Computed properties of Y3Co2Si3 (C2/m)

Y3Co2Si3 was modelled from Y3Co2Sn3 (C2/m) by replacing Sn by Si.

Structure relaxed by r2SCAN in the program VASP. Relaxed separately: PBEsol (VASP) and the machine-learned potential MACE-MPA-0.

Computing times, on virtual CPUs of a shared Intel Xeon server
Method | k-points | One run
r2SCAN (VASP) | 8×7×8 | not given
r2SCAN (GPAW) | 8×7×8 | 10 min on 8 CPUs
PBEsol (VASP) | 8×7×8 | not given
MACE-MPA-0 | n/a | under 1 s on 1 CPU
One run is the wall time to compute the 8-atom cell from scratch, at fixed geometry with those k-points, plus any analysis of its bands, orbitals and charges, which differs between methods.

A machine-learned potential finds that this structure, once disturbed, distorts and gains at least 8 meV per atom. The properties listed below are for a state with no moment on Co. The density of states is a broadened average over interpolated bands, and can be 20% or more from the value at the Fermi level itself.

The crystal is monoclinic (C2/m). Its primitive cell in fractional coordinates:
a, b, c = 3.994, 5.019, 7.942 Å; α, β, γ = 100.07°, 104.57°, 90°
Co 0.2141 0.1014 0.4283
Co 0.7859 0.8986 0.5717
Y 0 0 0
Y 0.1566 0.5714 0.3131
Y 0.8434 0.4286 0.6869
Si 0.5 0.5 0
Si 0.3457 0.9381 0.6914
Si 0.6543 0.0619 0.3086

At 0 K, MACE-MPA-0 finds a vibration that is very soft or unstable.

Property | Method and value
Formation energy (eV/atom) | r2SCAN gives −0.587, PBEsol gives −0.659, MACE-MPA-0 gives −0.613
Volume per atom (Å³) | r2SCAN gives 18.95, PBEsol gives 18.27, MACE-MPA-0 gives 18.85
Bulk modulus (GPa) | MACE-MPA-0 gives 83
Density of states at E_F (states/eV per atom) | r2SCAN gives 0.53, PBEsol gives 0.60

It has no band gap in r2SCAN, and the states at the Fermi level are mainly Co d and Y d.